Computed properties of Al3B5P8 (Pmm2)

Al3B5P8 was modelled from Al3B5N8 (Pmm2; itself made from BN by substitution) by replacing N by P.

rev-vdW-DF2: plane-wave DFT (Quantum ESPRESSO), gave the structure
HSE06: hybrid DFT (VASP), at the rev-vdW-DF2 geometry
r2SCAN: meta-GGA DFT (VASP), at the rev-vdW-DF2 geometry

Computing times, on virtual CPUs of a shared server
Method | k-points | One run
rev-vdW-DF2 (Quantum ESPRESSO) | 4×4×5 | 4.1 min on 4 CPUs
r2SCAN (VASP) | 4×4×5 | not given
HSE06 (VASP) | 2×2×3 | not given
One run is the wall time to compute the 16-atom cell from scratch, at fixed geometry with those k-points, plus any analysis of its bands, orbitals and charges, which differs between methods.

A machine-learned potential finds that this structure, once disturbed, distorts and gains at least 425 meV per atom. The formation energy's elemental references include orthorhombic P.

The crystal is orthorhombic (Pmm2). Its primitive cell in extended XYZ format, in Å:
16
Lattice="6.8955 0 0 0 6.9746 0 0 0 6.1413" pbc="T T T"
B 3.448 3.487 4.178
B 5.164 0 3.031
B 5.079 3.487 1.069
B 1.732 0 3.031
B 1.816 3.487 1.069
P 0 0 3.848
P 4.98 3.487 5.283
P 3.448 0 3.835
P 1.915 3.487 5.283
P 5.165 0 1.217
P 3.448 3.487 2.17
P 1.731 0 1.217
P 0 3.487 1.806
Al 0 0 6.062
Al 0 3.487 4.084
Al 3.448 0 6.043

Al has 3 P at 2.16 to 2.28 Å; B has 3 P at 1.81 to 2.01 Å.

Property | Method and value
Band gap (eV) | rev-vdW-DF2 gives 0.72, HSE06 gives 1.24, r2SCAN gives 0.93
Formation energy (eV/atom) | rev-vdW-DF2 gives 0.135
Volume per atom (Å³) | rev-vdW-DF2 gives 18.46

In rev-vdW-DF2 the gap is indirect; the valence edge is mainly P p; the conduction edge is mainly B p.

In rev-vdW-DF2 it is unstable against its elements.